Crystal record: KSn2S4 (Cm)

KSn2S4 was modelled from KSn2Se4 (Cm) by replacing Se by S.

Method
Structure relaxed by HSE06 in the program VASP. Relaxed separately: r2SCAN (VASP) and the machine-learned potential PET-MAD-S 1.6.

Computing times, on virtual CPUs of a shared Intel Xeon server
Method | k-points | One run
HSE06 (VASP) | 2×2×2 | not given
r2SCAN (VASP) | 4×4×4 | not given
TASK (GPAW) | 4×4×4 | 10 min on 8 CPUs
LC-ωPBE (VASP) | 2×2×2 | not given
PET-MAD-S 1.6 | n/a | under 1 s on 1 CPU
One run is the wall time to compute the 14-atom cell from scratch, at fixed geometry with those k-points, plus any analysis of its bands, orbitals and charges, which differs between methods. Semilocal runs correct the energies, forces and stresses of HSE06 (VASP) for a coarse k-mesh, and a single run's time leaves them out.

The formation energy's elemental references include the S8 molecule. The HSE06 k-mesh is coarse, which can put its gap about 0.1 eV off.

Structure
The crystal is monoclinic (Cm). Its primitive cell in fractional coordinates:
a, b, c = 9.732, 9.732, 7.292 Å; α, β, γ = 91.77°, 91.77°, 142.06°
K 0.85 0.1618 0.018
K 0.1618 0.85 0.018
S 0.8062 0.8062 0.1554
S 0.8016 0.8016 0.6999
S 0.6635 0.3349 0.9026
S 0.3349 0.6635 0.9026
S 0.6803 0.0699 0.4927
S 0.0699 0.6803 0.4927
S 0.4439 0.2468 0.3871
S 0.2468 0.4439 0.3871
Sn 0.6004 0.6004 0.4103
Sn 0.4953 0.4953 0.902
Sn 0.3306 0.707 0.5906
Sn 0.707 0.3306 0.5906

Properties
Property | Method and value
Band gap (eV) | HSE06 gives 2.63, r2SCAN gives 2.08
Formation energy (eV/atom) | HSE06 gives −0.688, r2SCAN gives −0.766, PET-MAD-S 1.6 gives −0.790
Volume per atom (Å³) | HSE06 gives 30.20, r2SCAN gives 29.72, PET-MAD-S 1.6 gives 29.54
Harmonic-mean electron mass (m_e) | r2SCAN gives 0.771

In HSE06 the gap is indirect; the conduction edge is mainly S p and Sn s. LC-ωPBE typically makes a semiconductor's gap 4.5 eV too wide. The hybrid LC-ωPBE in the program VASP disagrees on the band gap, giving 7.57 eV.

Stability
At 0 K, PET-MAD-S 1.6 finds a vibration that is very soft or unstable.